Relaxed structures: Ge3Si2C

Biaxial strain was applied to Ge3Si2C in the (10-10) plane. Positive strain is tensile. The atoms and the rest of the lattice relaxed, so that the only stress is the imposed one.

Ge3Si2C (P3m1), relaxed in PBEsol (VASP):
{"group": "P3m1", "cell": {"a": 3.678, "c": 18.495}, "sites": [["C", "1a", 0, 0, 0.3022], ["C", "1a", 0, 0, 0.8633], ["Ge", "1a", 0, 0, 0.514], ["Ge", "1a", 0, 0, 0.6453], ["Ge", "1a", 0, 0, 0.972], ["Ge", "1c", "2/3", "1/3", 0.334], ["Ge", "1c", "2/3", "1/3", 0.6999], ["Ge", "1c", "2/3", "1/3", 0.8329], ["Si", "1a", 0, 0, 0.1986], ["Si", "1c", "2/3", "1/3", 0.0237], ["Si", "1c", "2/3", "1/3", 0.1497], ["Si", "1c", "2/3", "1/3", 0.4646]]}

Ge3Si2C (P3m1), -2% biaxial strain in the (10-10) plane, relaxed in r2SCAN (VASP):
{"group": "Cm", "cell": {"a": 6.473, "b": 3.619, "c": 18.118, "beta": 90.04}, "sites": [["C", "2a", 0.0001, 0, 0.1377], ["C", "2a", 0.4998, 0.5, 0.6971], ["Ge", "2a", 0.1643, 0.5, 0.6648], ["Ge", "2a", 0.1649, 0.5, 0.1685], ["Ge", "2a", 0.1689, 0.5, 0.3016], ["Ge", "2a", 0.4971, 0.5, 0.4861], ["Ge", "2a", 0.4972, 0.5, 0.3539], ["Ge", "2a", 0.499, 0.5, 0.0274], ["Si", "2a", 0.1681, 0.5, 0.5338], ["Si", "2a", 0.1702, 0.5, 0.977], ["Si", "2a", 0.1706, 0.5, 0.8501], ["Si", "2a", 0.4997, 0.5, 0.8021]]}

Ge3Si2C (P3m1), -2% biaxial strain in the (10-10) plane, relaxed in PBEsol (VASP):
{"group": "Cm", "cell": {"a": 6.459, "b": 3.604, "c": 18.125, "beta": 90.05}, "sites": [["C", "2a", 0.4992, 0.5, 0.1379], ["C", "2a", 0.4997, 0.5, 0.6966], ["Ge", "2a", 0.1646, 0.5, 0.1675], ["Ge", "2a", 0.1655, 0.5, 0.6659], ["Ge", "2a", 0.1698, 0.5, 0.3006], ["Ge", "2a", 0.4977, 0.5, 0.4862], ["Ge", "2a", 0.4977, 0.5, 0.3544], ["Ge", "2a", 0.498, 0.5, 0.028], ["Si", "2a", 0.1691, 0.5, 0.5349], ["Si", "2a", 0.1697, 0.5, 0.9767], ["Si", "2a", 0.1702, 0.5, 0.85], ["Si", "2a", 0.4988, 0.5, 0.8014]]}

Ge3Si2C (P3m1), -1% biaxial strain in the (10-10) plane, relaxed in r2SCAN (VASP):
{"group": "Cm", "cell": {"a": 6.434, "b": 3.656, "c": 18.303, "beta": 90.02}, "sites": [["C", "2a", 0.0001, 0, 0.6976], ["C", "2a", 0.4999, 0.5, 0.1372], ["Ge", "2a", 0.1657, 0.5, 0.1685], ["Ge", "2a", 0.1658, 0.5, 0.6648], ["Ge", "2a", 0.1676, 0.5, 0.3015], ["Ge", "2a", 0.4983, 0.5, 0.486], ["Ge", "2a", 0.4984, 0.5, 0.354], ["Ge", "2a", 0.4995, 0.5, 0.0274], ["Si", "2a", 0.0001, 0, 0.802], ["Si", "2a", 0.1672, 0.5, 0.534], ["Si", "2a", 0.1685, 0.5, 0.9769], ["Si", "2a", 0.1689, 0.5, 0.8502]]}

Ge3Si2C (P3m1), -1% biaxial strain in the (10-10) plane, relaxed in PBEsol (VASP):
{"group": "Cm", "cell": {"a": 6.414, "b": 3.641, "c": 18.31, "beta": 90.02}, "sites": [["C", "2a", 0.4997, 0.5, 0.1373], ["C", "2a", 0.4999, 0.5, 0.6972], ["Ge", "2a", 0.1658, 0.5, 0.1673], ["Ge", "2a", 0.1665, 0.5, 0.6659], ["Ge", "2a", 0.168, 0.5, 0.3003], ["Ge", "2a", 0.4986, 0.5, 0.4861], ["Ge", "2a", 0.4986, 0.5, 0.3546], ["Ge", "2a", 0.4991, 0.5, 0.028], ["Si", "2a", 0.1676, 0.5, 0.5352], ["Si", "2a", 0.1682, 0.5, 0.9765], ["Si", "2a", 0.1686, 0.5, 0.8502], ["Si", "2a", 0.4995, 0.5, 0.8014]]}

Ge3Si2C (P3m1), +1% biaxial strain in the (10-10) plane, relaxed in r2SCAN (VASP):
{"group": "Cm", "cell": {"a": 6.363, "b": 3.73, "c": 18.673, "beta": 90.02}, "sites": [["C", "2a", 0.0001, 0, 0.6988], ["C", "2a", 0.4999, 0.5, 0.136], ["Ge", "2a", 0.3325, 0, 0.168], ["Ge", "2a", 0.3326, 0, 0.6652], ["Ge", "2a", 0.3339, 0, 0.3011], ["Ge", "2a", 0.4982, 0.5, 0.3542], ["Ge", "2a", 0.4983, 0.5, 0.4861], ["Ge", "2a", 0.4996, 0.5, 0.0272], ["Si", "2a", 0.0002, 0, 0.8021], ["Si", "2a", 0.3337, 0, 0.5345], ["Si", "2a", 0.3353, 0, 0.9765], ["Si", "2a", 0.3355, 0, 0.8504]]}

Ge3Si2C (P3m1), +1% biaxial strain in the (10-10) plane, relaxed in PBEsol (VASP):
{"group": "Cm", "cell": {"a": 6.329, "b": 3.715, "c": 18.68, "beta": 90.02}, "sites": [["C", "2a", 0.4997, 0.5, 0.1361], ["C", "2a", 0.4998, 0.5, 0.6984], ["Ge", "2a", 0.3328, 0, 0.1668], ["Ge", "2a", 0.3332, 0, 0.6662], ["Ge", "2a", 0.3344, 0, 0.2999], ["Ge", "2a", 0.4983, 0.5, 0.3549], ["Ge", "2a", 0.4984, 0.5, 0.4861], ["Ge", "2a", 0.4993, 0.5, 0.0278], ["Si", "2a", 0.3341, 0, 0.5357], ["Si", "2a", 0.3352, 0, 0.9761], ["Si", "2a", 0.3353, 0, 0.8504], ["Si", "2a", 0.4996, 0.5, 0.8015]]}

Ge3Si2C (P3m1), +2% biaxial strain in the (10-10) plane, relaxed in r2SCAN (VASP):
{"group": "Cm", "cell": {"a": 6.332, "b": 3.767, "c": 18.858, "beta": 90.04}, "sites": [["C", "2a", 0.0001, 0, 0.8646], ["C", "2a", 0.4997, 0.5, 0.3006], ["Ge", "2a", 0.0003, 0, 0.973], ["Ge", "2a", 0.0034, 0, 0.5138], ["Ge", "2a", 0.0037, 0, 0.6457], ["Ge", "2a", 0.1656, 0.5, 0.6991], ["Ge", "2a", 0.168, 0.5, 0.3345], ["Ge", "2a", 0.1682, 0.5, 0.8324], ["Si", "2a", 0.1625, 0.5, 0.1495], ["Si", "2a", 0.1626, 0.5, 0.0237], ["Si", "2a", 0.1661, 0.5, 0.4651], ["Si", "2a", 0.4997, 0.5, 0.1978]]}

Ge3Si2C (P3m1), +2% biaxial strain in the (10-10) plane, relaxed in PBEsol (VASP):
{"group": "Cm", "cell": {"a": 6.292, "b": 3.752, "c": 18.865, "beta": 90.05}, "sites": [["C", "2a", 0.4993, 0.5, 0.1354], ["C", "2a", 0.4996, 0.5, 0.699], ["Ge", "2a", 0.3324, 0, 0.1665], ["Ge", "2a", 0.3328, 0, 0.6665], ["Ge", "2a", 0.3351, 0, 0.2998], ["Ge", "2a", 0.4965, 0.5, 0.355], ["Ge", "2a", 0.4968, 0.5, 0.4862], ["Ge", "2a", 0.4989, 0.5, 0.0277], ["Si", "2a", 0.3346, 0, 0.536], ["Si", "2a", 0.3371, 0, 0.9759], ["Si", "2a", 0.3374, 0, 0.8505], ["Si", "2a", 0.4995, 0.5, 0.8015]]}

Ge3Si2C (P3m1), +2% biaxial strain in the (10-10) plane, other dimensions held, relaxed in r2SCAN (VASP):
{"group": "Cm", "cell": {"a": 6.396, "b": 3.767, "c": 18.858, "beta": 90.0}, "sites": [["C", "2a", 0.0001, 0, 0.8646], ["C", "2a", 0.0004, 0, 0.3006], ["Ge", "2a", 0.3323, 0, 0.3346], ["Ge", "2a", 0.3323, 0, 0.8323], ["Ge", "2a", 0.3341, 0, 0.6988], ["Ge", "2a", 0.4976, 0.5, 0.646], ["Ge", "2a", 0.4977, 0.5, 0.5137], ["Ge", "2a", 0.4996, 0.5, 0.9731], ["Si", "2a", 0.0003, 0, 0.1977], ["Si", "2a", 0.3336, 0, 0.4654], ["Si", "2a", 0.3358, 0, 0.0236], ["Si", "2a", 0.3361, 0, 0.1496]]}

Ge3Si2C (P3m1), +2% biaxial strain in the (10-10) plane, other dimensions held, relaxed in PBEsol (VASP):
{"group": "Cm", "cell": {"a": 6.371, "b": 3.752, "c": 18.865, "beta": 90.0}, "sites": [["C", "2a", 0, 0, 0.3009], ["C", "2a", 0.4998, 0.5, 0.8646], ["Ge", "2a", 0.3324, 0, 0.8335], ["Ge", "2a", 0.3329, 0, 0.3336], ["Ge", "2a", 0.3344, 0, 0.6999], ["Ge", "2a", 0.4976, 0.5, 0.6452], ["Ge", "2a", 0.4978, 0.5, 0.5136], ["Ge", "2a", 0.4996, 0.5, 0.9725], ["Si", "2a", 0.3338, 0, 0.4643], ["Si", "2a", 0.3359, 0, 0.1496], ["Si", "2a", 0.3359, 0, 0.0239], ["Si", "2a", 0.4998, 0.5, 0.1983]]}
